Relaxed structures: Y2Al3Si2

In Y2Al3Si2, every Al atom was replaced by Mg, Ge, Cd or Sn. Each began in the structure of Y2Al3Si2, and the atoms and the lattice relaxed within its symmetry.

Y2Al3Si2 (C2/m), relaxed in r2SCAN+rVV10 (our DFT code):
{"group": "C2/m", "cell": {"a": 10.144, "b": 4.033, "c": 6.598, "beta": 101.12}, "sites": [["Al", "2a", 0, 0, 0], ["Al", "4i", 0.1936, 0.5, 0.8679], ["Si", "4i", 0.0921, 0, 0.6413], ["Y", "4i", 0.12, 0.5, 0.3221]]}

Y2Al3Si2 (C2/m), relaxed in mBEEF (VASP):
{"group": "C2/m", "cell": {"a": 10.144, "b": 4.037, "c": 6.586, "beta": 101.64}, "sites": [["Al", "2a", 0, 0, 0], ["Al", "4i", 0.1956, 0.5, 0.8652], ["Si", "4i", 0.0914, 0, 0.6434], ["Y", "4i", 0.12, 0.5, 0.3227]]}

Y2Al3Si2 (C2/m), relaxed in HSE06 (our DFT code):
{"group": "C2/m", "cell": {"a": 10.159, "b": 4.039, "c": 6.607, "beta": 101.23}, "sites": [["Al", "2a", 0, 0, 0], ["Al", "4i", 0.1943, 0.5, 0.867], ["Si", "4i", 0.0921, 0, 0.6405], ["Y", "4i", 0.12, 0.5, 0.3228]]}

Y2Al3Si2 (C2/m), relaxed in LDA (CP2K):
{"group": "C2/m", "cell": {"a": 10.0, "b": 3.978, "c": 6.496, "beta": 100.96}, "sites": [["Al", "2a", 0, 0, 0], ["Al", "4i", 0.1947, 0.5, 0.866], ["Si", "4i", 0.0932, 0, 0.6398], ["Y", "4i", 0.1193, 0.5, 0.3217]]}

Y2Mg3Si2 (C2/m), relaxed in PBEsol (our DFT code):
{"group": "C2/m", "cell": {"a": 10.411, "b": 4.207, "c": 6.947, "beta": 97.96}, "sites": [["Mg", "2a", 0, 0, 0], ["Mg", "4i", 0.1842, 0.5, 0.8565], ["Si", "4i", 0.0841, 0, 0.6354], ["Y", "4i", 0.127, 0.5, 0.3587]]}

Y2Mg3Si2 (C2/m), relaxed in r2SCAN+rVV10 (our DFT code):
{"group": "C2/m", "cell": {"a": 10.494, "b": 4.227, "c": 6.989, "beta": 98.0}, "sites": [["Mg", "2a", 0, 0, 0], ["Mg", "4i", 0.1825, 0.5, 0.8575], ["Si", "4i", 0.0833, 0, 0.6359], ["Y", "4i", 0.1276, 0.5, 0.3581]]}

Y2Ge3Si2 (C2/m), relaxed in PBEsol (our DFT code):
{"group": "C2/m", "cell": {"a": 10.741, "b": 3.891, "c": 6.518, "beta": 98.25}, "sites": [["Ge", "2a", 0, 0, 0], ["Ge", "4i", 0.1787, 0.5, 0.8497], ["Si", "4i", 0.0914, 0, 0.6271], ["Y", "4i", 0.1251, 0.5, 0.3026]]}

Y2Ge3Si2 (C2/m), relaxed in r2SCAN+rVV10 (our DFT code):
{"group": "C2/m", "cell": {"a": 10.926, "b": 3.845, "c": 6.677, "beta": 95.73}, "sites": [["Ge", "2a", 0, 0, 0], ["Ge", "4i", 0.1587, 0.5, 0.8277], ["Si", "4i", 0.0909, 0, 0.6118], ["Y", "4i", 0.1318, 0.5, 0.2886]]}

Y2Cd3Si2 (C2/m), relaxed in PBEsol (our DFT code):
{"group": "C2/m", "cell": {"a": 10.364, "b": 4.203, "c": 6.72, "beta": 97.91}, "sites": [["Cd", "2a", 0, 0, 0], ["Cd", "4i", 0.191, 0.5, 0.8617], ["Si", "4i", 0.085, 0, 0.635], ["Y", "4i", 0.1269, 0.5, 0.3519]]}

Y2Cd3Si2 (C2/m), relaxed in r2SCAN+rVV10 (our DFT code):
{"group": "C2/m", "cell": {"a": 10.429, "b": 4.224, "c": 6.791, "beta": 97.77}, "sites": [["Cd", "2a", 0, 0, 0], ["Cd", "4i", 0.1904, 0.5, 0.8621], ["Si", "4i", 0.084, 0, 0.6336], ["Y", "4i", 0.1274, 0.5, 0.3514]]}

Y2Sn3Si2 (C2/m), relaxed in PBEsol (our DFT code):
{"group": "C2/m", "cell": {"a": 10.778, "b": 4.044, "c": 7.319, "beta": 94.54}, "sites": [["Si", "4i", 0.085, 0, 0.6121], ["Sn", "2a", 0, 0, 0], ["Sn", "4i", 0.1868, 0.5, 0.8411], ["Y", "4i", 0.1261, 0.5, 0.3326]]}

Y2Sn3Si2 (C2/m), relaxed in r2SCAN+rVV10 (our DFT code):
{"group": "C2/m", "cell": {"a": 10.93, "b": 4.066, "c": 7.313, "beta": 94.63}, "sites": [["Si", "4i", 0.085, 0, 0.6102], ["Sn", "2a", 0, 0, 0], ["Sn", "4i", 0.184, 0.5, 0.8407], ["Y", "4i", 0.1262, 0.5, 0.3278]]}

Y2Sn3Si2 (C2/m), relaxed in mBEEF (VASP):
{"group": "C2/m", "cell": {"a": 10.804, "b": 4.081, "c": 7.376, "beta": 94.39}, "sites": [["Si", "4i", 0.0826, 0, 0.6127], ["Sn", "2a", 0, 0, 0], ["Sn", "4i", 0.1855, 0.5, 0.8484], ["Y", "4i", 0.129, 0.5, 0.3364]]}

Y2Sn3Si2 (C2/m), relaxed in HSE06 (our DFT code):
{"group": "C2/m", "cell": {"a": 10.861, "b": 4.044, "c": 7.479, "beta": 94.61}, "sites": [["Si", "4i", 0.0834, 0, 0.6114], ["Sn", "2a", 0, 0, 0], ["Sn", "4i", 0.1836, 0.5, 0.8383], ["Y", "4i", 0.1282, 0.5, 0.3364]]}

Y2Sn3Si2 (C2/m), relaxed in LDA (CP2K):
{"group": "C2/m", "cell": {"a": 10.733, "b": 4.01, "c": 7.184, "beta": 94.71}, "sites": [["Si", "4i", 0.0869, 0, 0.6095], ["Sn", "2a", 0, 0, 0], ["Sn", "4i", 0.186, 0.5, 0.8389], ["Y", "4i", 0.1251, 0.5, 0.3273]]}

Y2Cd3Si2 (C2/m), held on the lattice of Y2Al3Si2, relaxed in r2SCAN (our DFT code):
{"group": "C2/m", "cell": {"a": 10.165, "b": 4.041, "c": 6.613, "beta": 101.16}, "sites": [["Cd", "2a", 0, 0, 0], ["Cd", "4i", 0.1943, 0.5, 0.8619], ["Si", "4i", 0.0868, 0, 0.6382], ["Y", "4i", 0.1258, 0.5, 0.3514]]}

Y2Cd3Si2 (C2/m), held on the lattice of Y2Al3Si2, relaxed in PBEsol (our DFT code):
{"group": "C2/m", "cell": {"a": 10.093, "b": 4.018, "c": 6.561, "beta": 100.91}, "sites": [["Cd", "2a", 0, 0, 0], ["Cd", "4i", 0.1946, 0.5, 0.8619], ["Si", "4i", 0.0874, 0, 0.6391], ["Y", "4i", 0.1257, 0.5, 0.3516]]}

Y2Cd3Si2 (C2/m), held on the lattice of Y2Al3Si2, relaxed in r2SCAN+rVV10 (our DFT code):
{"group": "C2/m", "cell": {"a": 10.145, "b": 4.033, "c": 6.598, "beta": 101.12}, "sites": [["Cd", "2a", 0, 0, 0], ["Cd", "4i", 0.1942, 0.5, 0.8623], ["Si", "4i", 0.0869, 0, 0.6385], ["Y", "4i", 0.1258, 0.5, 0.3512]]}
